Trigonal Rh3In3Ga from first principles

The starting structure is a calculated one from the Alexandria database (agm005905143).

How was it computed?
The geometry is from r2SCAN (our DFT code, 500 eV cutoff) under symmetry constraints. Values from PBEsol (our DFT code), the machine-learned potential MACE-MPA-0 and the hybrid HSE06 (our DFT code) follow a separate relaxation.

Computing times, on virtual CPUs of a shared AMD EPYC server
Method | k-points | One run
r2SCAN (our DFT code) | 8×8×8 | 53 s on 1 CPU
r2SCAN (VASP) | 8×8×8 | not given
PBEsol (our DFT code) | 8×8×8 | 36 s on 1 CPU
r2SCAN (our DFT code, second run) | 8×8×8 | 29 s on 1 CPU
HSE06 (our DFT code) | 8×8×8 | 41 s on 8 CPUs
HSEsol (our DFT code) | 8×8×8 | 43 s on 8 CPUs
MACE-MPA-0 | n/a | under 1 s on 1 CPU
One run is the wall time to compute the 7-atom cell from scratch, at fixed geometry with those k-points, plus any analysis of its bands, orbitals and charges, which differs between methods.

HSE06 tends to make a metal's bands too wide and its moments too large, so a GGA is often nearer to measurement. The density of states is a broadened average over interpolated bands, and can be 20% or more from the value at the Fermi level itself.

What does the calculation predict?
Formation energy (eV/atom): r2SCAN gives −0.469, PBEsol gives −0.394, MACE-MPA-0 gives −0.414, HSE06 gives −0.594
Bulk modulus (GPa): PBEsol gives 150, MACE-MPA-0 gives 116, HSE06 gives 148
Density of states within 0.4 eV of E_F (states/eV per atom): r2SCAN gives 0.48, PBEsol gives 0.50, HSE06 gives 0.42
Shear modulus (GPa): PBEsol gives 44, MACE-MPA-0 gives 43

What is known of its stability?
At 0 K, PBEsol finds it unstable, with imaginary vibration at the zone centre (down to 30i cm⁻¹).

Where are the atoms?
The crystal is trigonal (R-3m). Its primitive cell in extended XYZ format, in Å:
7
Lattice="4.3922 2.5359 1.846 -4.3922 2.5359 1.846 0 -5.0717 1.846" pbc="T T T"
Ga 0 0 0
Rh 0 -2.536 0.923
Rh 2.196 1.268 0.923
Rh -2.196 1.268 0.923
In 0 2.536 1.846
In -2.196 -1.268 1.846
In 2.196 -1.268 1.846